Relaxed structures: HfZr2S4Se2

One point defect at a time was put into HfZr2S4Se2: Se-on-S antisite (next to 3 Zr); S-on-Se antisite. The perfect cell has 36 atoms. Its lattice was held, and the atoms relaxed.

A neutral Se-on-S antisite (next to 3 Zr) in HfZr2S4Se2 (P-3m1), 36-atom cell, relaxed in r2SCAN+D3(BJ):
{"group": "P3m1", "cell": {"a": 7.389, "c": 17.893}, "sites": [["Hf", "1c", "2/3", "1/3", 0.0014], ["Hf", "3d", 0.1667, 0.3335, 0.001], ["S", "1a", 0, 0, 0.0795], ["S", "1b", "1/3", "2/3", 0.2453], ["S", "1b", "1/3", "2/3", 0.9222], ["S", "3d", 0.0002, 0.5001, 0.753], ["S", "3d", 0.0004, 0.5002, 0.0797], ["S", "3d", 0.3333, 0.1667, 0.2453], ["S", "3d", 0.334, 0.167, 0.9226], ["Se", "1a", 0, 0, 0.4148], ["Se", "1a", 0, 0, 0.7626], ["Se", "1b", "1/3", "2/3", 0.5826], ["Se", "3d", 0.333, 0.1665, 0.5837], ["Se", "3d", 0.5, 0.0001, 0.4148], ["Zr", "1c", "2/3", "1/3", 0.3237], ["Zr", "1c", "2/3", "1/3", 0.6753], ["Zr", "3d", 0.1667, 0.3333, 0.3237], ["Zr", "3d", 0.1678, 0.3357, 0.6738]]}

A neutral Se-on-S antisite (next to 3 Zr) in HfZr2S4Se2 (P-3m1), 36-atom cell, relaxed in rVV10:
{"group": "P3m1", "cell": {"a": 7.46, "c": 17.834}, "sites": [["Hf", "1c", "2/3", "1/3", 0.0014], ["Hf", "3d", 0.1668, 0.3336, 0.0011], ["S", "1a", 0, 0, 0.0808], ["S", "1b", "1/3", "2/3", 0.2436], ["S", "1b", "1/3", "2/3", 0.9209], ["S", "3d", 0.0003, 0.5001, 0.7547], ["S", "3d", 0.0005, 0.5002, 0.0811], ["S", "3d", 0.3333, 0.1667, 0.2435], ["S", "3d", 0.3341, 0.167, 0.9214], ["Se", "1a", 0, 0, 0.4161], ["Se", "1a", 0, 0, 0.7649], ["Se", "1b", "1/3", "2/3", 0.5811], ["Se", "3d", 0.3331, 0.1665, 0.5822], ["Se", "3d", 0.5, 0.0001, 0.4162], ["Zr", "1c", "2/3", "1/3", 0.3227], ["Zr", "1c", "2/3", "1/3", 0.6764], ["Zr", "3d", 0.1666, 0.3333, 0.3228], ["Zr", "3d", 0.1679, 0.3358, 0.6744]]}

A neutral S-on-Se antisite in HfZr2S4Se2 (P-3m1), 36-atom cell, relaxed in r2SCAN+D3(BJ):
{"group": "P3m1", "cell": {"a": 7.389, "c": 17.893}, "sites": [["Hf", "1b", "1/3", "2/3", 0.9998], ["Hf", "3d", 0.3334, 0.1667, 0.9998], ["S", "1a", 0, 0, 0.2458], ["S", "1a", 0, 0, 0.5939], ["S", "1a", 0, 0, 0.9212], ["S", "1c", "2/3", "1/3", 0.0784], ["S", "1c", "2/3", "1/3", 0.7529], ["S", "3d", 0.0006, 0.5003, 0.2461], ["S", "3d", 0.1667, 0.3333, 0.0784], ["S", "3d", 0.1671, 0.3342, 0.7538], ["S", "3d", 0.5, 0, 0.9212], ["Se", "1c", "2/3", "1/3", 0.4153], ["Se", "3d", 0.1662, 0.3324, 0.4157], ["Se", "3d", 0.5001, 0.0001, 0.5838], ["Zr", "1b", "1/3", "2/3", 0.325], ["Zr", "1b", "1/3", "2/3", 0.6754], ["Zr", "3d", 0.3311, 0.1655, 0.6745], ["Zr", "3d", 0.3333, 0.1667, 0.3242]]}

A neutral S-on-Se antisite in HfZr2S4Se2 (P-3m1), 36-atom cell, relaxed in rVV10:
{"group": "P3m1", "cell": {"a": 7.46, "c": 17.834}, "sites": [["Hf", "1b", "1/3", "2/3", 0.9997], ["Hf", "3d", 0.3334, 0.1667, 0.9997], ["S", "1a", 0, 0, 0.2439], ["S", "1a", 0, 0, 0.5933], ["S", "1a", 0, 0, 0.9198], ["S", "1c", "2/3", "1/3", 0.0797], ["S", "1c", "2/3", "1/3", 0.7546], ["S", "3d", 0.0008, 0.5004, 0.2443], ["S", "3d", 0.1667, 0.3333, 0.0797], ["S", "3d", 0.1671, 0.3342, 0.7556], ["S", "3d", 0.5, 0, 0.9198], ["Se", "1c", "2/3", "1/3", 0.4165], ["Se", "3d", 0.1661, 0.3322, 0.4171], ["Se", "3d", 0.5, 0.0001, 0.5825], ["Zr", "1b", "1/3", "2/3", 0.3242], ["Zr", "1b", "1/3", "2/3", 0.6766], ["Zr", "3d", 0.331, 0.1655, 0.6753], ["Zr", "3d", 0.3334, 0.1667, 0.3232]]}
